Relaxed structures: Cd3Mn2Te5

A uniaxial stress strained Cd3Mn2Te5 along [11-20]. Positive strain is tensile. Indices refer to the conventional cell of the ordered crystal (R-3m). On the cubic axes of the simpler crystal in which Mn and Cd aren't told apart, [11-20] is of the type <110>. The atoms and the rest of the lattice relaxed, so that the only stress is the imposed one.

Cd3Mn2Te5 (R-3m), +0.75% uniaxial strain along [11-20], spin-polarized, not the ground state, relaxed in PBEsol:
{"group": "C2/m", "cell": {"a": 7.157, "b": 4.171, "c": 17.139, "beta": 98.13}, "sites": [["Cd", "2d", 0, 0.5, 0.5], ["Cd", "4i", 0.0995, 0, 0.2963], ["Mn", "4i", 0.1983, 0.5, 0.0942], ["Te", "2a", 0, 0, 0], ["Te", "4i", 0.1063, 0.5, 0.8187], ["Te", "4i", 0.2016, 0, 0.6049]]}

Cd3Mn2Te5 (R-3m), +1.5% uniaxial strain along [11-20], spin-polarized, not the ground state, relaxed in PBEsol:
{"group": "C2/m", "cell": {"a": 7.145, "b": 4.202, "c": 17.102, "beta": 98.26}, "sites": [["Cd", "2d", 0, 0.5, 0.5], ["Cd", "4i", 0.1003, 0, 0.2964], ["Mn", "4i", 0.1986, 0.5, 0.0943], ["Te", "2a", 0, 0, 0], ["Te", "4i", 0.1063, 0.5, 0.8187], ["Te", "4i", 0.2015, 0, 0.6049]]}

Cd3Mn2Te5 (R-3m), +2.25% uniaxial strain along [11-20], spin-polarized, not the ground state, relaxed in PBEsol:
{"group": "C2/m", "cell": {"a": 7.132, "b": 4.233, "c": 17.065, "beta": 98.37}, "sites": [["Cd", "2d", 0, 0.5, 0.5], ["Cd", "4i", 0.1011, 0, 0.2966], ["Mn", "4i", 0.1989, 0.5, 0.0945], ["Te", "2a", 0, 0, 0], ["Te", "4i", 0.1065, 0.5, 0.8186], ["Te", "4i", 0.2014, 0, 0.6049]]}

Cd3Mn2Te5 (R-3m), +2.25% uniaxial strain along [11-20], other dimensions held, spin-polarized, not the ground state, relaxed in PBEsol:
{"group": "C2/m", "cell": {"a": 7.17, "b": 4.233, "c": 17.176, "beta": 98.0}, "sites": [["Cd", "2d", 0, 0.5, 0.5], ["Cd", "4i", 0.1019, 0, 0.2971], ["Mn", "4i", 0.1988, 0.5, 0.0948], ["Te", "2a", 0, 0, 0], ["Te", "4i", 0.1075, 0.5, 0.8186], ["Te", "4i", 0.201, 0, 0.6049]]}
